Relaxed structures: ScInN2

In ScInN2, every In atom was replaced by Al, Ga or Y. Each began in the structure of ScInN2, and the atoms and the lattice relaxed within its symmetry.

ScInN2 (Cmmm), relaxed in PBEsol (VASP):
{"group": "Cmmm", "cell": {"a": 4.592, "b": 13.637, "c": 4.571}, "sites": [["In", "2c", 0, 0.5, 0.5], ["In", "4i", 0, 0.3322, 0], ["N", "2b", 0, 0.5, 0], ["N", "2d", 0, 0, 0.5], ["N", "4i", 0, 0.1618, 0], ["N", "4j", 0, 0.3284, 0.5], ["Sc", "2a", 0, 0, 0], ["Sc", "4j", 0, 0.1662, 0.5]]}

ScInN2 (Cmmm), relaxed in LDA (GPAW):
{"group": "Cmmm", "cell": {"a": 4.539, "b": 13.487, "c": 4.518}, "sites": [["In", "2c", 0, 0.5, 0.5], ["In", "4i", 0, 0.3322, 0], ["N", "2b", 0, 0.5, 0], ["N", "2d", 0, 0, 0.5], ["N", "4i", 0, 0.1617, 0], ["N", "4j", 0, 0.3284, 0.5], ["Sc", "2a", 0, 0, 0], ["Sc", "4j", 0, 0.1663, 0.5]]}

ScAlN2 (Cmmm), relaxed in PBEsol (VASP):
{"group": "Cmmm", "cell": {"a": 4.353, "b": 12.613, "c": 4.33}, "sites": [["Al", "2c", 0, 0.5, 0.5], ["Al", "4i", 0, 0.3349, 0], ["N", "2b", 0, 0.5, 0], ["N", "2d", 0, 0, 0.5], ["N", "4i", 0, 0.1749, 0], ["N", "4j", 0, 0.3424, 0.5], ["Sc", "2a", 0, 0, 0], ["Sc", "4j", 0, 0.1684, 0.5]]}

ScAlN2 (Cmmm), relaxed in LDA (GPAW):
{"group": "Cmmm", "cell": {"a": 4.305, "b": 12.507, "c": 4.286}, "sites": [["Al", "2c", 0, 0.5, 0.5], ["Al", "4i", 0, 0.3348, 0], ["N", "2b", 0, 0.5, 0], ["N", "2d", 0, 0, 0.5], ["N", "4i", 0, 0.1744, 0], ["N", "4j", 0, 0.3419, 0.5], ["Sc", "2a", 0, 0, 0], ["Sc", "4j", 0, 0.1684, 0.5]]}

ScAlN2 (Cmmm), relaxed in r2SCAN (VASP):
{"group": "Cmmm", "cell": {"a": 4.37, "b": 12.641, "c": 4.347}, "sites": [["Al", "2c", 0, 0.5, 0.5], ["Al", "4i", 0, 0.3348, 0], ["N", "2b", 0, 0.5, 0], ["N", "2d", 0, 0, 0.5], ["N", "4i", 0, 0.1758, 0], ["N", "4j", 0, 0.3434, 0.5], ["Sc", "2a", 0, 0, 0], ["Sc", "4j", 0, 0.1684, 0.5]]}

ScGaN2 (Cmmm), relaxed in PBEsol (VASP):
{"group": "Cmmm", "cell": {"a": 4.444, "b": 12.761, "c": 4.42}, "sites": [["Ga", "2c", 0, 0.5, 0.5], ["Ga", "4i", 0, 0.3336, 0], ["N", "2b", 0, 0.5, 0], ["N", "2d", 0, 0, 0.5], ["N", "4i", 0, 0.1721, 0], ["N", "4j", 0, 0.3394, 0.5], ["Sc", "2a", 0, 0, 0], ["Sc", "4j", 0, 0.1676, 0.5]]}

ScGaN2 (Cmmm), relaxed in LDA (GPAW):
{"group": "Cmmm", "cell": {"a": 4.384, "b": 12.734, "c": 4.366}, "sites": [["Ga", "2c", 0, 0.5, 0.5], ["Ga", "4i", 0, 0.3335, 0], ["N", "2b", 0, 0.5, 0], ["N", "2d", 0, 0, 0.5], ["N", "4i", 0, 0.1707, 0], ["N", "4j", 0, 0.3378, 0.5], ["Sc", "2a", 0, 0, 0], ["Sc", "4j", 0, 0.1674, 0.5]]}

ScGaN2 (Cmmm), relaxed in r2SCAN (VASP):
{"group": "Cmmm", "cell": {"a": 4.458, "b": 12.827, "c": 4.438}, "sites": [["Ga", "2c", 0, 0.5, 0.5], ["Ga", "4i", 0, 0.3338, 0], ["N", "2b", 0, 0.5, 0], ["N", "2d", 0, 0, 0.5], ["N", "4i", 0, 0.1727, 0], ["N", "4j", 0, 0.34, 0.5], ["Sc", "2a", 0, 0, 0], ["Sc", "4j", 0, 0.1675, 0.5]]}

ScYN2 (Cmmm), relaxed in PBEsol (VASP):
{"group": "Cmmm", "cell": {"a": 4.688, "b": 13.979, "c": 4.689}, "sites": [["N", "2b", 0, 0.5, 0], ["N", "2d", 0, 0, 0.5], ["N", "4i", 0, 0.1605, 0], ["N", "4j", 0, 0.327, 0.5], ["Sc", "2a", 0, 0, 0], ["Sc", "4j", 0, 0.1665, 0.5], ["Y", "2c", 0, 0.5, 0.5], ["Y", "4i", 0, 0.3327, 0]]}

ScYN2 (Cmmm), relaxed in LDA (GPAW):
{"group": "Cmmm", "cell": {"a": 4.64, "b": 13.837, "c": 4.641}, "sites": [["N", "2b", 0, 0.5, 0], ["N", "2d", 0, 0, 0.5], ["N", "4i", 0, 0.1602, 0], ["N", "4j", 0, 0.3267, 0.5], ["Sc", "2a", 0, 0, 0], ["Sc", "4j", 0, 0.1665, 0.5], ["Y", "2c", 0, 0.5, 0.5], ["Y", "4i", 0, 0.3327, 0]]}

ScYN2 (Cmmm), held on the lattice of ScInN2, relaxed in PBEsol (VASP):
{"group": "Cmmm", "cell": {"a": 4.592, "b": 13.637, "c": 4.571}, "sites": [["N", "2b", 0, 0.5, 0], ["N", "2d", 0, 0, 0.5], ["N", "4i", 0, 0.1601, 0], ["N", "4j", 0, 0.3268, 0.5], ["Sc", "2a", 0, 0, 0], ["Sc", "4j", 0, 0.1659, 0.5], ["Y", "2c", 0, 0.5, 0.5], ["Y", "4i", 0, 0.3323, 0]]}

ScYN2 (Cmmm), held on the lattice of ScInN2, relaxed in LDA (GPAW):
{"group": "Cmmm", "cell": {"a": 4.539, "b": 13.487, "c": 4.518}, "sites": [["N", "2b", 0, 0.5, 0], ["N", "2d", 0, 0, 0.5], ["N", "4i", 0, 0.1598, 0], ["N", "4j", 0, 0.3266, 0.5], ["Sc", "2a", 0, 0, 0], ["Sc", "4j", 0, 0.1658, 0.5], ["Y", "2c", 0, 0.5, 0.5], ["Y", "4i", 0, 0.3322, 0]]}

ScYN2 (Cmmm), held on the lattice of ScInN2, relaxed in r2SCAN (VASP):
{"group": "Cmmm", "cell": {"a": 4.611, "b": 13.721, "c": 4.594}, "sites": [["N", "2b", 0, 0.5, 0], ["N", "2d", 0, 0, 0.5], ["N", "4i", 0, 0.16, 0], ["N", "4j", 0, 0.3267, 0.5], ["Sc", "2a", 0, 0, 0], ["Sc", "4j", 0, 0.166, 0.5], ["Y", "2c", 0, 0.5, 0.5], ["Y", "4i", 0, 0.3324, 0]]}
